Crystal record: Fe3Co4Si2 (P-3m1)

This crystal was built from Fe3Co4Ge2 (P-3m1) by replacing Ge by Si.

The geometry is from PBEsol (our DFT code, 420 eV cutoff) under symmetry constraints. Single-point runs followed with r2SCAN (GPAW). Values from the hybrid HSE06 (our DFT code) and the machine-learned potential SevenNet-l3i5 follow a separate relaxation.

Computing times, on virtual CPUs of a shared AMD EPYC server
Method | k-points | One run
PBEsol (our DFT code) | 9×9×4 | 57 s on 1 CPU
r2SCAN (GPAW) | 9×9×4 | not given
HISS (our DFT code) | 9×9×4 | 74 s on 12 CPUs
HSE06 (our DFT code) | 9×9×4 | 2.9 min on 12 CPUs
SevenNet-l3i5 | n/a | under 1 s on 1 CPU
PBEsol+DMFT (w2dynamics) | 14×14×6 | not given
One run is the wall time to compute the 9-atom cell from scratch, at fixed geometry with those k-points, plus any analysis of its bands, orbitals and charges, which differs between methods. DMFT's k-points and times are for primitive cells, which can have fewer atoms, and one run covers its bands and all the iterations of its loop.

HSE06 tends to make a metal's bands too wide and its moments too large, so a GGA is often nearer to measurement. The density of states is a broadened average over interpolated bands, and can be 20% or more from the value at the Fermi level itself. Bulk Fe3Co4Si2 was computed with parallel spins. At its relaxed geometry under PBEsol, the lower of two antiparallel starts ends about 50 meV per magnetic atom higher, and no other order was tried.

Trigonal, P-3m1 (No. 164), with a = 3.907 Å, c = 7.260 Å
Fe 1a (0, 0, 0), 2d (1/3, 2/3, 0.448)
Co 2c (0, 0, 0.324), 2d (1/3, 2/3, 0.109)
Si 2d (2/3, 1/3, 0.222)

Formation energy (eV/atom): PBEsol gives −0.356, SevenNet-l3i5 gives −0.365
Spin moment per atom (μB): PBEsol gives 1.33, HSE06 gives 1.74, r2SCAN gives 1.48
Volume per atom (Å³): PBEsol gives 10.66, SevenNet-l3i5 gives 10.96
Bulk modulus (GPa): SevenNet-l3i5 gives 188
Density of states at E_F (states/eV per atom): PBEsol gives 0.62, HSE06 gives 0.17, r2SCAN gives 0.38

It has no band gap in PBEsol, and the states at the Fermi level are mainly Co d and Fe d. It has none in HISS or HSE06 either. LDA in the program VASP disagrees on the density of states at E_F, giving 0.90 states/eV per atom. Dynamical mean-field theory (PBEsol+DMFT in w2dynamics; U = 7.3 eV and J = 0.88 eV on Co d; U = 6.6 eV and J = 0.82 eV on Fe d) describes the paramagnet at 600 K. Such results depend on U and J. The paramagnet is a bad metal, in which d electrons of Fe scatter too strongly to form quasiparticles, so it has no mass enhancement. It has unscreened d moments of up to 2.5 μB.

At 0 K, SevenNet-l3i5 finds no imaginary vibration in a supercell of 36 atoms.